Relaxed structures: YNiAl

In YNiAl, one Ni atom in 9 (9-fold site) was replaced by Li or Cu. All runs used one cell of 27 atoms, in which the atoms and the lattice relaxed.

YNiAl (P31m), relaxed in r2SCAN (VASP) (doubtful: the k-mesh, or the interpolation on it, may be too coarse):
{"group": "P31m", "cell": {"a": 7.034, "c": 3.792}, "sites": [["Al", "3c", 0, 0.2344, 0.4999], ["Ni", "1a", 0, 0, 0.9999], ["Ni", "2b", "1/3", "2/3", 0.5002], ["Y", "3c", 0, 0.5824, 0]]}

YNiAl (P31m), relaxed in PBEsol (VASP) (doubtful: the k-mesh, or the interpolation on it, may be too coarse):
{"group": "P31m", "cell": {"a": 6.965, "c": 3.775}, "sites": [["Al", "3c", 0, 0.2372, 0.4999], ["Ni", "1a", 0, 0, 0.9998], ["Ni", "2b", "1/3", "2/3", 0.5002], ["Y", "3c", 0, 0.5829, 0]]}

Li substituting for Ni (9-fold site) in YNiAl (P31m), 1 in 9, relaxed in r2SCAN (VASP) (doubtful: the k-mesh, or the interpolation on it, may be too coarse):
{"group": "R3", "cell": {"a": 11.998, "c": 11.929}, "sites": [["Al", "9b", 0.1523, 0.4065, 0.8321], ["Al", "9b", 0.1527, 0.4058, 0.1679], ["Al", "9b", 0.1544, 0.4117, 0.4996], ["Li", "3a", 0, 0, 0.167], ["Ni", "3a", 0, 0, 0.4992], ["Ni", "3a", 0, 0, 0.8338], ["Ni", "9b", 0.0003, 0.6716, 0.1668], ["Ni", "9b", 0.0005, 0.3336, 0.6666], ["Y", "9b", 0.0561, 0.8573, 0.9925], ["Y", "9b", 0.0567, 0.8628, 0.6655], ["Y", "9b", 0.0581, 0.8582, 0.3422]]}

Li substituting for Ni (9-fold site) in YNiAl (P31m), 1 in 9, relaxed in PBEsol (VASP) (doubtful: the k-mesh, or the interpolation on it, may be too coarse):
{"group": "R3", "cell": {"a": 12.035, "c": 11.566}, "sites": [["Al", "9b", 0.155, 0.4083, 0.8324], ["Al", "9b", 0.1556, 0.4083, 0.1673], ["Al", "9b", 0.1571, 0.4135, 0.5], ["Li", "3a", 0, 0, 0.1676], ["Ni", "3a", 0, 0, 0.4986], ["Ni", "3a", 0, 0, 0.8341], ["Ni", "9b", 0.0001, 0.6703, 0.1668], ["Ni", "9b", 0.0002, 0.3328, 0.6666], ["Y", "9b", 0.0555, 0.8623, 0.6656], ["Y", "9b", 0.0556, 0.8568, 0.9934], ["Y", "9b", 0.0575, 0.8573, 0.3413]]}

Cu substituting for Ni (9-fold site) in YNiAl (P31m), 1 in 9, relaxed in r2SCAN (VASP) (doubtful: the k-mesh, or the interpolation on it, may be too coarse):
{"group": "R3", "cell": {"a": 12.214, "c": 11.386}, "sites": [["Al", "9b", 0.1553, 0.4098, 0.5006], ["Al", "9b", 0.1558, 0.4106, 0.1663], ["Al", "9b", 0.1559, 0.4117, 0.8331], ["Cu", "3a", 0, 0, 0.5002], ["Ni", "3a", 0, 0, 0.1666], ["Ni", "3a", 0, 0, 0.8334], ["Ni", "9b", 0.0002, 0.3338, 0], ["Ni", "9b", 0.0015, 0.6668, 0.1667], ["Y", "9b", 0.0549, 0.8588, 0.3302], ["Y", "9b", 0.0552, 0.8611, 0.9998], ["Y", "9b", 0.0555, 0.8591, 0.67]]}

Cu substituting for Ni (9-fold site) in YNiAl (P31m), 1 in 9, relaxed in PBEsol (VASP) (doubtful: the k-mesh, or the interpolation on it, may be too coarse):
{"group": "R3", "cell": {"a": 12.099, "c": 11.328}, "sites": [["Al", "9b", 0.1574, 0.411, 0.1672], ["Al", "9b", 0.1577, 0.4117, 0.8329], ["Al", "9b", 0.1579, 0.4127, 0.4999], ["Cu", "3a", 0, 0, 0.1666], ["Ni", "3a", 0, 0, 0.4999], ["Ni", "3a", 0, 0, 0.8336], ["Ni", "9b", 0, 0.3336, 0.6666], ["Ni", "9b", 0, 0.6679, 0.1667], ["Y", "9b", 0.0553, 0.8587, 0.9969], ["Y", "9b", 0.0554, 0.8614, 0.6665], ["Y", "9b", 0.0558, 0.8592, 0.3366]]}
